Relaxed structures: SrCoO3

Biaxial strain was applied to SrCoO3 in the (111) plane. Positive strain is tensile. The atoms and the rest of the lattice relaxed, so that the only stress is the imposed one.

SrCoO3 (Pm-3m), spin-polarized, unstable to distortion according to a learned potential, relaxed in PBEsol (GPAW):
{"group": "Pm-3m", "cell": {"a": 3.783}, "sites": [["Co", "1b", 0.5, 0.5, 0.5], ["O", "3c", 0, 0.5, 0.5], ["Sr", "1a", 0, 0, 0]]}

SrCoO3 (Pm-3m), -2% biaxial strain in the (111) plane, spin-polarized, relaxed in PBEsol (GPAW):
{"group": "R-3m", "cell": {"a": 5.243, "c": 6.645}, "sites": [["Co", "3b", 0, 0, 0.5], ["O", "9e", 0, 0.5, 0], ["Sr", "3a", 0, 0, 0]]}

SrCoO3 (Pm-3m), -1% biaxial strain in the (111) plane, spin-polarized, relaxed in PBEsol (GPAW):
{"group": "R-3m", "cell": {"a": 5.296, "c": 6.597}, "sites": [["Co", "3b", 0, 0, 0.5], ["O", "9e", 0, 0.5, 0], ["Sr", "3a", 0, 0, 0]]}

SrCoO3 (Pm-3m), +1% biaxial strain in the (111) plane, spin-polarized, relaxed in PBEsol (GPAW):
{"group": "R-3m", "cell": {"a": 5.403, "c": 6.509}, "sites": [["Co", "3b", 0, 0, 0.5], ["O", "9e", 0, 0.5, 0], ["Sr", "3a", 0, 0, 0]]}

SrCoO3 (Pm-3m), +2% biaxial strain in the (111) plane, spin-polarized, relaxed in PBEsol (GPAW):
{"group": "R-3m", "cell": {"a": 5.457, "c": 6.468}, "sites": [["Co", "3b", 0, 0, 0.5], ["O", "9e", 0, 0.5, 0], ["Sr", "3a", 0, 0, 0]]}

SrCoO3 (Pm-3m), +2% biaxial strain in the (111) plane, other dimensions held, spin-polarized, relaxed in PBEsol (GPAW):
{"group": "R-3m", "cell": {"a": 5.457, "c": 6.552}, "sites": [["Co", "3b", 0, 0, 0.5], ["O", "9e", 0, 0.5, 0], ["Sr", "3a", 0, 0, 0]]}
